Relaxed structures: ScGaN2

The Sc and Ga atoms of ScGaN2 were arranged in different patterns on the sites that they share. All patterns used one cell of 12 atoms with 6 of these sites, and the atoms and the lattice relaxed.

ScGaN2 (P3m1), unstable to distortion according to a learned potential, relaxed in PBEsol (VASP):
{"group": "P3m1", "cell": {"a": 3.099, "c": 14.881}, "sites": [["Ga", "1a", 0, 0, 0.0074], ["Ga", "1a", 0, 0, 0.5134], ["Ga", "1b", "1/3", "2/3", 0.6764], ["N", "1a", 0, 0, 0.2606], ["N", "1a", 0, 0, 0.7556], ["N", "1b", "1/3", "2/3", 0.4345], ["N", "1b", "1/3", "2/3", 0.9278], ["N", "1c", "2/3", "1/3", 0.0869], ["N", "1c", "2/3", "1/3", 0.595], ["Sc", "1b", "1/3", "2/3", 0.1727], ["Sc", "1c", "2/3", "1/3", 0.3485], ["Sc", "1c", "2/3", "1/3", 0.8418]]}
